Crystal record: Ga3P3H2 (R3m)

The starting structure is that of Si3H (R-3m), with Si replaced by equal parts of Ga and P in one ordered arrangement.

How was it computed?
The geometry is from PBE+D3(BJ) (VASP, 520 eV cutoff) under symmetry constraints. Single-point runs followed with the hybrid HSE06 (VASP) and r2SCAN+D3(BJ) (VASP).

Computing times, on virtual CPUs of a shared server
Method | k-points | One run
PBE+D3(BJ) (VASP) | 7×7×7 | 2.1 min on 1 CPU
r2SCAN+D3(BJ) (VASP) | 7×7×7 | 3.7 min on 2 CPUs
HSE06 (VASP) | 4×4×4 | 6 min on 8 CPUs
One run is the wall time to compute the 8-atom cell from scratch, at fixed geometry with those k-points, plus any analysis of its bands, orbitals and charges, which differs between methods.

The formation energy's elemental references include orthorhombic P. In PBE+D3(BJ), the valence edge lies off the points of symmetry and was only roughly located, which at times puts the hole mass 10% or more off.

Where are the atoms?
The crystal is trigonal, R3m (No. 160, hexagonal axes), with a = 3.860 Å, c = 32.068 Å. Its sites are H 3a (0, 0, 0.3249), 3a (0, 0, 0.6770); P 3a (0, 0, 0.1514), 3a (0, 0, 0.2805), 3a (0, 0, 0.7212); Ga 3a (0, 0, 0.9214), 3a (0, 0, 0.0789), 3a (0, 0, 0.8447).

What does the calculation predict?
Property | Method and value
Band gap (eV) | PBE+D3(BJ) gives 1.43, HSE06 gives 2.26, r2SCAN+D3(BJ) gives 1.75
Formation energy (eV/atom) | PBE+D3(BJ) gives −0.208
Volume per atom (Å³) | PBE+D3(BJ) gives 17.24
Bulk modulus (GPa) | PBE+D3(BJ) gives 39
Harmonic-mean electron mass (m_e) | PBE+D3(BJ) gives 0.205, r2SCAN+D3(BJ) gives 0.214
Harmonic-mean hole mass (m_e) | PBE+D3(BJ) gives 0.32, r2SCAN+D3(BJ) gives 0.33

In PBE+D3(BJ) the gap is nearly direct; the valence edge is mainly P p.

What is known of its stability?
At 0 K, PBE+D3(BJ) finds no imaginary vibration at the zone centre.